Crystal record: AuInAg (R-3m)

This crystal was modelled from AuInSn (R-3m; itself made from AuIn2 by substitution) by replacing Sn by Ag.

How was it computed?
Our DFT code relaxed the cell in PBEsol, with our DFT code's soft PAW datasets, plane waves to 420 eV, Gaussian smearing of 0.1 eV. A copy was also relaxed with the hybrid HSE06 (our DFT code), the machine-learned potential MACE-MPA-0 and r2SCAN (our DFT code).

Computing times, on virtual CPUs of a shared AMD EPYC server
Method | k-points | One run
PBEsol (our DFT code) | 10×10×10 | 58 s on 1 CPU
v2-sregTM (VASP) | 10×10×10 | not given
r2SCAN (our DFT code) | 10×10×10 | 51 s on 1 CPU
HSE06 (our DFT code) | 8×8×8 | 46 s on 8 CPUs
MACE-MPA-0 | n/a | under 1 s on 1 CPU
One run is the wall time to compute the 6-atom cell from scratch, at fixed geometry with those k-points, plus any analysis of its bands, orbitals and charges, which differs between methods.

A machine-learned potential finds that this structure, once disturbed, distorts and gains at least 50 meV per atom. HSE06 tends to make a metal's bands too wide and its moments too large, so a GGA is often nearer to measurement. The density of states is a broadened average over interpolated bands, and can be 20% or more from the value at the Fermi level itself.

Where are the atoms?
The crystal is trigonal (R-3m). Its primitive cell in extended XYZ format, in Å:
6
Lattice="-4.6925 0 0 2.3463 -4.0638 0 2.3463 1.3546 6.7487" pbc="T T T"
In 0 0 2.168
In 0 -2.709 4.581
Ag 2.346 -1.355 5.804
Ag -2.346 -1.355 0.944
Au 0 0 4.962
Au 0 -2.709 1.786

What is known of its stability?
At 0 K, PBEsol finds a vibration that is very soft or unstable.

What does the calculation predict?
Formation energy (eV/atom): PBEsol gives −0.051, HSE06 gives −0.083, MACE-MPA-0 gives −0.084, r2SCAN gives −0.111
Volume per atom (Å³): PBEsol gives 21.45, HSE06 gives 22.36, MACE-MPA-0 gives 23.18, r2SCAN gives 22.12
Density of states at E_F (states/eV per atom): PBEsol gives 0.35, HSE06 gives 0.31, r2SCAN gives 0.34
Highest phonon at Γ (cm⁻¹): PBEsol gives 153, MACE-MPA-0 gives 133, r2SCAN gives 147

It has no band gap in PBEsol. It has none in HSE06 either.